Relaxed structures: IrF4

Films of IrF4 with (100) faces were cut to different thicknesses. Each has the bulk's composition, and bare surfaces. The in-plane lattice was held at the bulk's, and all atoms relaxed.

IrF4 (Fdd2), spin-polarized, relaxed in PBEsol:
{"group": "Fdd2", "cell": {"a": 9.346, "b": 9.548, "c": 5.86}, "sites": [["F", "16b", 0.1156, 0.4093, 0.2496], ["F", "16b", 0.1158, 0.4106, 0.715], ["Ir", "8a", 0, 0, 0.0009]]}

The (100) surface of IrF4 (Fdd2), 7.0 Å film, spin-polarized, relaxed in PBEsol:
15
Lattice="5.6024 0.0003 0 -2.5385 4.9943 0 0 0 19.8323" pbc="T T F"
F 1.885 3.237 5.447
F 0.645 1.023 6.132
Ir 0.938 2.66 6.907
F 1.181 4.258 7.769
F -0.085 1.947 8.451
F 2.889 2.051 9.037
F -1.337 4.294 9.001
Ir -1.165 2.668 9.916
F 4.59 1.008 10.795
F 0.364 3.251 10.831
F 3.306 3.304 11.382
F 1.729 0.485 12.063
Ir -2.124 4.539 12.925
F 2.152 3.536 13.7
F 0.499 0.65 14.385

The (100) surface of IrF4 (Fdd2), 9.4 Å film, spin-polarized, relaxed in PBEsol:
20
Lattice="5.6024 0.0003 0 -2.5385 4.9943 0 0 0 22.17" pbc="T T F"
F 2.543 3.086 5.869
F 1.29 0.818 6.336
Ir 1.28 2.498 7.071
F 1.18 4.146 7.867
F -0.071 1.776 8.34
F -1.395 4.084 9.017
F 2.948 1.76 9.186
Ir -1.06 2.474 9.889
F 0.557 3.012 10.649
F 4.82 0.622 10.709
F 1.826 0.515 11.52
F 3.551 3.119 11.461
Ir -2.329 4.971 12.281
F 1.679 4.257 12.984
F -0.126 1.587 13.153
F -1.34 4.273 13.83
F 2.449 1.649 14.303
Ir 2.549 0.001 15.099
F 0.02 3.315 15.834
F 3.813 0.589 16.301

The (100) surface of IrF4 (Fdd2), 9.4 Å film, spin-polarized, relaxed in r2SCAN:
20
Lattice="5.6246 -0.0898 0 -2.6288 4.9733 0 0 0 22.17" pbc="T T F"
F 2.517 3.003 5.86
F 1.22 0.757 6.316
Ir 1.225 2.446 7.037
F 1.146 4.097 7.833
F -0.138 1.765 8.3
F -1.463 4.072 9.036
F 2.919 1.652 9.23
Ir -1.095 2.46 9.887
F 0.544 3.007 10.593
F 4.874 0.521 10.686
F 3.56 3.008 11.484
F 1.858 0.521 11.577
Ir -2.41 4.947 12.283
F 1.605 4.138 12.94
F -0.149 1.586 13.134
F -1.453 4.252 13.87
F 2.46 1.61 14.337
Ir -0.09 4.932 15.133
F -0.094 3.244 15.854
F 3.832 0.517 16.31

The (100) surface of IrF4 (Fdd2), 11.7 Å film, spin-polarized, relaxed in PBEsol:
25
Lattice="5.6024 0.0003 0 -2.5385 4.9943 0 0 0 24.5076" pbc="T T F"
F 2.264 3.206 5.81
F 0.991 0.945 6.257
Ir 1.035 2.605 7.039
F 0.995 4.231 7.885
F -0.289 1.87 8.327
F -1.595 4.184 9.005
F 2.738 1.874 9.177
Ir -1.268 2.577 9.884
F 0.361 3.108 10.628
F 4.595 0.737 10.718
F 1.659 0.583 11.43
F 3.35 3.239 11.455
Ir 0.061 0.1 12.254
F -0.232 1.742 13.077
F 1.369 4.454 13.052
F -1.425 4.431 13.79
F 2.607 1.73 13.88
Ir 2.872 0.037 14.623
F 0.429 3.29 15.331
F 4.453 0.474 15.503
F 1.798 0.589 16.181
F 3.321 2.804 16.622
Ir 1.853 2.103 17.468
F 0.394 1.312 18.25
F 1.832 3.471 18.697

The (100) surface of IrF4 (Fdd2), 11.7 Å film, spin-polarized, relaxed in r2SCAN:
25
Lattice="5.6246 -0.0898 0 -2.6288 4.9733 0 0 0 24.5076" pbc="T T F"
F 2.252 3.136 5.838
F 0.961 0.887 6.292
Ir 0.974 2.568 7.027
F 0.907 4.213 7.836
F -0.375 1.876 8.298
F -1.702 4.183 9.033
F 2.678 1.772 9.218
Ir -1.335 2.568 9.884
F 0.312 3.112 10.586
F 4.634 0.635 10.675
F 1.677 0.563 11.478
F 3.321 3.117 11.489
Ir 0.061 0.1 12.254
F -0.258 1.751 13.029
F 1.274 4.373 13.018
F -1.534 4.418 13.833
F 2.633 1.689 13.921
Ir 2.894 -0.026 14.624
F 0.366 3.191 15.29
F 4.5 0.378 15.475
F 1.842 0.516 16.21
F 3.345 2.717 16.672
Ir 1.848 2.033 17.481
F 0.355 1.258 18.215
F 1.775 3.428 18.67

The (100) surface of IrF4 (Fdd2), 14.0 Å film, spin-polarized, relaxed in PBEsol:
30
Lattice="5.6024 0.0003 0 -2.5385 4.9943 0 0 0 26.8452" pbc="T T F"
F 2.413 3.053 5.802
F 1.157 0.795 6.303
Ir 1.176 2.477 7.036
F 1.108 4.127 7.832
F -0.158 1.767 8.328
F -1.471 4.086 8.982
F 2.865 1.774 9.165
Ir -1.145 2.486 9.875
F 0.479 3.025 10.623
F 4.707 0.651 10.726
F 1.776 0.493 11.403
F 3.463 3.155 11.435
Ir 0.19 0.013 12.248
F -0.089 1.666 13.068
F 1.533 4.349 13.082
F 2.712 1.666 13.777
F -1.268 4.349 13.763
Ir 2.992 0.014 14.597
F 4.577 0.493 15.442
F 0.662 3.155 15.411
F 1.906 0.651 16.12
F 3.281 3.025 16.222
Ir 1.656 2.486 16.971
F 0.064 1.774 17.68
F 1.33 4.086 17.864
F 2.643 1.767 18.517
F -1.693 4.126 19.013
Ir 3.977 2.477 19.809
F 3.959 0.795 20.542
F -0.388 3.053 21.043

The (100) surface of IrF4 (Fdd2), 14.0 Å film, spin-polarized, relaxed in r2SCAN:
30
Lattice="5.6246 -0.0898 0 -2.6288 4.9733 0 0 0 26.8452" pbc="T T F"
F 2.385 3.015 5.82
F 1.076 0.775 6.269
Ir 1.111 2.453 7.014
F 1.062 4.093 7.833
F -0.236 1.765 8.29
F -1.556 4.072 9.022
F 2.821 1.666 9.215
Ir -1.19 2.459 9.877
F 0.46 3.001 10.573
F 4.782 0.526 10.668
F 1.828 0.439 11.469
F 3.466 3.011 11.482
Ir -2.422 4.967 12.247
F -0.106 1.658 13.007
F 1.422 4.28 13.003
F 2.706 1.613 13.838
F -1.391 4.325 13.842
Ir 0.39 4.922 14.598
F 4.641 0.394 15.376
F 0.654 3.056 15.363
F 1.969 0.571 16.177
F 3.272 2.956 16.272
Ir 1.622 2.414 16.969
F 0.008 1.711 17.631
F 1.257 4.027 17.823
F 2.577 1.72 18.556
F -1.75 4.138 19.012
Ir 3.923 2.408 19.832
F 3.889 0.73 20.576
F -0.427 3.06 21.026
